Relaxed structures: GaAl2N3

In GaAl2N3, one Ga atom in 6 (site 2 of 2) was replaced by Si, Zn or Hg. All runs used one cell of 36 atoms, in which the atoms and the lattice relaxed.

GaAl2N3 (Cm), relaxed in PBE:
{"group": "Cm", "cell": {"a": 11.576, "b": 3.158, "c": 7.477, "beta": 104.82}, "sites": [["Al", "2a", 0.0556, 0.5, 0.1229], ["Al", "2a", 0.1115, 0.5, 0.7296], ["Al", "2a", 0.2211, 0, 0.4538], ["Al", "2a", 0.4452, 0.5, 0.3982], ["Ga", "2a", 0.2768, 0, 0.0661], ["Ga", "2a", 0.3904, 0.5, 0.7844], ["N", "2a", 0.0197, 0, 0.6561], ["N", "2a", 0.0707, 0, 0.2716], ["N", "2a", 0.1764, 0.5, 0.9905], ["N", "2a", 0.2346, 0.5, 0.6008], ["N", "2a", 0.3503, 0, 0.3351], ["N", "2a", 0.4074, 0, 0.9426]]}

Si substituting for Ga (site 2 of 2) in GaAl2N3 (Cm), 1 in 6, relaxed in PBE:
36
Lattice="1.862 0.5106 -7.2311 -4.3417 -6.0935 0.0085 -6.8336 3.0467 0.0123" pbc="T T T"
N -5.753 -1.708 -7.193
N -0.653 1.604 -7.203
N 0.331 -1.543 -7.149
N -3.467 2.331 -6.906
N -1.986 -3.813 -6.809
N -2.817 -0.764 -6.807
Ga -8.483 -2.318 -5.666
Ga -2.497 -2.315 -5.662
Ga -3.315 0.743 -5.675
Al -4.656 -4.528 -5.26
Al -5.48 -1.504 -5.259
Al -6.319 1.553 -5.249
N -4.179 -2.774 -4.73
N -5.004 0.281 -4.732
N 1.003 0.269 -4.743
N -7.092 -1.939 -4.324
N -1.094 -1.933 -4.336
N -1.924 1.121 -4.333
Al -6.783 -3.485 -3.26
Al -7.631 -0.442 -3.269
Al -1.628 -0.443 -3.28
Al -3.812 -2.675 -2.873
Al -4.651 0.355 -2.854
Al -9.831 -2.665 -2.845
N -2.454 -3.943 -2.423
N -3.286 -0.893 -2.422
N -4.089 2.159 -2.26
N -5.445 -3.12 -1.959
N -0.292 -0.07 -1.955
N -6.291 -0.086 -1.944
Al -5.164 -4.663 -0.883
Al -5.986 -1.649 -0.882
Al -6.783 1.424 -0.88
Si -8.134 -3.854 -0.469
Ga -8.987 -0.807 -0.461
Ga -2.981 -0.819 -0.472

Zn substituting for Ga (site 2 of 2) in GaAl2N3 (Cm), 1 in 6, spin-polarized, relaxed in PBE:
36
Lattice="1.8366 0.5037 -7.2539 -4.3418 -6.089 -0.0123 -6.8314 3.0429 -0.0085" pbc="T T T"
N 0.257 -1.562 -7.191
N -5.72 -1.512 -7.174
N -0.526 1.451 -7.163
N -1.988 -3.808 -6.848
N -2.818 -0.766 -6.847
N -3.711 2.261 -6.813
Ga -8.505 -2.315 -5.701
Ga -2.499 -2.314 -5.696
Ga -3.333 0.727 -5.69
Al -4.664 -4.534 -5.305
Al -5.491 -1.5 -5.304
Al -6.311 1.552 -5.307
N -4.179 -2.773 -4.766
N -5.018 0.262 -4.762
N 0.98 0.276 -4.753
N -7.105 -1.934 -4.372
N -1.099 -1.933 -4.367
N -1.933 1.109 -4.361
Al -6.821 -3.493 -3.299
Al -7.635 -0.445 -3.306
Al -1.633 -0.444 -3.296
Al -9.825 -2.684 -2.91
Al -3.827 -2.677 -2.899
Al -4.657 0.373 -2.899
N -4.146 2.141 -2.493
N -2.466 -3.941 -2.438
N -3.296 -0.898 -2.436
N -5.462 -3.123 -1.987
N -6.295 -0.082 -1.986
N -0.294 -0.078 -1.976
Al -5.152 -4.673 -0.906
Al -5.982 -1.632 -0.904
Al -6.809 1.414 -0.912
Zn -8.149 -3.856 -0.519
Ga -8.971 -0.825 -0.503
Ga -2.977 -0.796 -0.493

Hg substituting for Ga (site 2 of 2) in GaAl2N3 (Cm), 1 in 6, spin-polarized, relaxed in PBE:
36
Lattice="1.8639 0.5112 -7.301 -4.3879 -6.1257 -0.0039 -6.8898 3.0511 -0.0001" pbc="T T T"
N 0.242 -1.574 -7.235
N -5.695 -1.37 -7.173
N -0.382 1.363 -7.17
N -1.981 -3.828 -6.883
N -2.817 -0.76 -6.882
N -3.91 2.223 -6.751
Ga -8.616 -2.32 -5.688
Ga -2.51 -2.325 -5.732
Ga -3.381 0.697 -5.686
Al -4.697 -4.568 -5.308
Al -5.532 -1.503 -5.307
Al -6.355 1.556 -5.333
N -4.209 -2.789 -4.792
N -5.071 0.246 -4.771
N 0.976 0.285 -4.77
N -7.16 -1.942 -4.402
N -1.103 -1.942 -4.393
N -1.933 1.109 -4.4
Al -6.862 -3.513 -3.347
Al -7.696 -0.453 -3.32
Al -1.639 -0.446 -3.319
Al -9.929 -2.703 -2.927
Al -3.851 -2.692 -2.915
Al -4.706 0.359 -2.925
N -4.186 2.146 -2.683
N -2.484 -3.966 -2.45
N -3.32 -0.9 -2.449
N -5.506 -3.143 -1.994
N -6.344 -0.075 -1.995
N -0.283 -0.087 -1.993
Al -5.158 -4.71 -0.909
Al -6.001 -1.618 -0.908
Al -6.919 1.4 -0.902
Hg -8.268 -3.897 -0.5
Ga -9.06 -0.824 -0.49
Ga -3.003 -0.821 -0.489
